Relaxed structures: Cd5HgS3Te3

Biaxial strain was applied to Cd5HgS3Te3 in the (11-20) plane. Positive strain is tensile. The atoms and the rest of the lattice relaxed, so that the only stress is the imposed one.

Cd5HgS3Te3 (P3m1), -1% biaxial strain in the (11-20) plane, relaxed in r2SCAN (VASP):
{"group": "Cm", "cell": {"a": 7.55, "b": 4.453, "c": 21.427, "beta": 90.0}, "sites": [["Cd", "2a", 0.1675, 0.5, 0.0082], ["Cd", "2a", 0.1677, 0.5, 0.6754], ["Cd", "2a", 0.169, 0.5, 0.3428], ["Cd", "2a", 0.4984, 0.5, 0.4917], ["Cd", "2a", 0.4984, 0.5, 0.8244], ["Hg", "2a", 0.4966, 0.5, 0.1593], ["S", "2a", 0.1616, 0.5, 0.1264], ["S", "2a", 0.1628, 0.5, 0.4611], ["S", "2a", 0.1629, 0.5, 0.7936], ["Te", "2a", 0.0046, 0, 0.9563], ["Te", "2a", 0.0046, 0, 0.6237], ["Te", "2a", 0.0059, 0, 0.2912]]}

Cd5HgS3Te3 (P3m1), -1% biaxial strain in the (11-20) plane, relaxed in PBE (VASP):
{"group": "Cm", "cell": {"a": 7.618, "b": 4.491, "c": 21.651, "beta": 90.0}, "sites": [["Cd", "2a", 0.1669, 0.5, 0.0081], ["Cd", "2a", 0.1671, 0.5, 0.6754], ["Cd", "2a", 0.1675, 0.5, 0.3429], ["Cd", "2a", 0.4988, 0.5, 0.4921], ["Cd", "2a", 0.4988, 0.5, 0.8246], ["Hg", "2a", 0.4982, 0.5, 0.1593], ["S", "2a", 0.1633, 0.5, 0.1259], ["S", "2a", 0.1635, 0.5, 0.4609], ["S", "2a", 0.1636, 0.5, 0.7933], ["Te", "2a", 0.004, 0, 0.9563], ["Te", "2a", 0.004, 0, 0.6238], ["Te", "2a", 0.0044, 0, 0.2913]]}

Cd5HgS3Te3 (P3m1), +1% biaxial strain in the (11-20) plane, relaxed in r2SCAN (VASP):
{"group": "Cm", "cell": {"a": 7.702, "b": 4.353, "c": 21.86, "beta": 90.0}, "sites": [["Cd", "2a", 0.3331, 0, 0.9911], ["Cd", "2a", 0.3336, 0, 0.324], ["Cd", "2a", 0.3342, 0, 0.6568], ["Cd", "2a", 0.4992, 0.5, 0.1746], ["Cd", "2a", 0.4993, 0.5, 0.5073], ["Hg", "2a", 0.4981, 0.5, 0.8399], ["S", "2a", 0.3298, 0, 0.8746], ["S", "2a", 0.3305, 0, 0.2073], ["S", "2a", 0.3305, 0, 0.54], ["Te", "2a", 0.0035, 0, 0.0442], ["Te", "2a", 0.0038, 0, 0.3768], ["Te", "2a", 0.0044, 0, 0.7094]]}

Cd5HgS3Te3 (P3m1), +1% biaxial strain in the (11-20) plane, relaxed in PBE (VASP):
{"group": "Cm", "cell": {"a": 7.772, "b": 4.396, "c": 22.088, "beta": 90.0}, "sites": [["Cd", "2a", 0.3333, 0, 0.9914], ["Cd", "2a", 0.3333, 0, 0.324], ["Cd", "2a", 0.3337, 0, 0.6567], ["Cd", "2a", 0.4992, 0.5, 0.1745], ["Cd", "2a", 0.4992, 0.5, 0.507], ["Hg", "2a", 0.4985, 0.5, 0.8398], ["S", "2a", 0.3305, 0, 0.875], ["S", "2a", 0.3308, 0, 0.5401], ["S", "2a", 0.3308, 0, 0.2076], ["Te", "2a", 0.0034, 0, 0.3766], ["Te", "2a", 0.0035, 0, 0.0442], ["Te", "2a", 0.0038, 0, 0.7092]]}

Cd5HgS3Te3 (P3m1), +2% biaxial strain in the (11-20) plane, relaxed in r2SCAN (VASP):
{"group": "Cm", "cell": {"a": 7.778, "b": 4.311, "c": 22.076, "beta": 90.0}, "sites": [["Cd", "2a", 0.3329, 0, 0.9908], ["Cd", "2a", 0.3337, 0, 0.3238], ["Cd", "2a", 0.3346, 0, 0.6566], ["Cd", "2a", 0.4987, 0.5, 0.1742], ["Cd", "2a", 0.499, 0.5, 0.5069], ["Hg", "2a", 0.4966, 0.5, 0.8394], ["S", "2a", 0.3269, 0, 0.875], ["S", "2a", 0.3283, 0, 0.2078], ["S", "2a", 0.3286, 0, 0.5405], ["Te", "2a", 0.0063, 0, 0.0443], ["Te", "2a", 0.0068, 0, 0.377], ["Te", "2a", 0.0077, 0, 0.7096]]}

Cd5HgS3Te3 (P3m1), +2% biaxial strain in the (11-20) plane, relaxed in PBE (VASP):
{"group": "Cm", "cell": {"a": 7.849, "b": 4.356, "c": 22.307, "beta": 90.0}, "sites": [["Cd", "2a", 0.3335, 0, 0.9911], ["Cd", "2a", 0.3336, 0, 0.3239], ["Cd", "2a", 0.3343, 0, 0.6565], ["Cd", "2a", 0.4984, 0.5, 0.5066], ["Cd", "2a", 0.4984, 0.5, 0.1741], ["Hg", "2a", 0.4965, 0.5, 0.8393], ["S", "2a", 0.3278, 0, 0.8754], ["S", "2a", 0.3288, 0, 0.5406], ["S", "2a", 0.3288, 0, 0.208], ["Te", "2a", 0.0064, 0, 0.3768], ["Te", "2a", 0.0064, 0, 0.0443], ["Te", "2a", 0.0071, 0, 0.7094]]}

Cd5HgS3Te3 (P3m1), +2% biaxial strain in the (11-20) plane, other dimensions held, relaxed in r2SCAN (VASP):
{"group": "Cm", "cell": {"a": 7.778, "b": 4.403, "c": 22.076, "beta": 90.0}, "sites": [["Cd", "2a", 0.3331, 0, 0.9912], ["Cd", "2a", 0.3335, 0, 0.3242], ["Cd", "2a", 0.334, 0, 0.657], ["Cd", "2a", 0.4993, 0.5, 0.1745], ["Cd", "2a", 0.4994, 0.5, 0.5071], ["Hg", "2a", 0.4978, 0.5, 0.8397], ["S", "2a", 0.3304, 0, 0.8748], ["S", "2a", 0.3311, 0, 0.2077], ["S", "2a", 0.3312, 0, 0.5403], ["Te", "2a", 0.0031, 0, 0.0438], ["Te", "2a", 0.0033, 0, 0.3765], ["Te", "2a", 0.0038, 0, 0.7091]]}

Cd5HgS3Te3 (P3m1), +2% biaxial strain in the (11-20) plane, other dimensions held, relaxed in PBE (VASP):
{"group": "Cm", "cell": {"a": 7.849, "b": 4.443, "c": 22.307, "beta": 90.0}, "sites": [["Cd", "2a", 0.3332, 0, 0.3242], ["Cd", "2a", 0.3333, 0, 0.9915], ["Cd", "2a", 0.3336, 0, 0.6569], ["Cd", "2a", 0.4992, 0.5, 0.5068], ["Cd", "2a", 0.4994, 0.5, 0.1743], ["Hg", "2a", 0.4977, 0.5, 0.8395], ["S", "2a", 0.3308, 0, 0.8753], ["S", "2a", 0.3313, 0, 0.5404], ["S", "2a", 0.3315, 0, 0.2079], ["Te", "2a", 0.0031, 0, 0.3763], ["Te", "2a", 0.0033, 0, 0.0439], ["Te", "2a", 0.0035, 0, 0.7089]]}
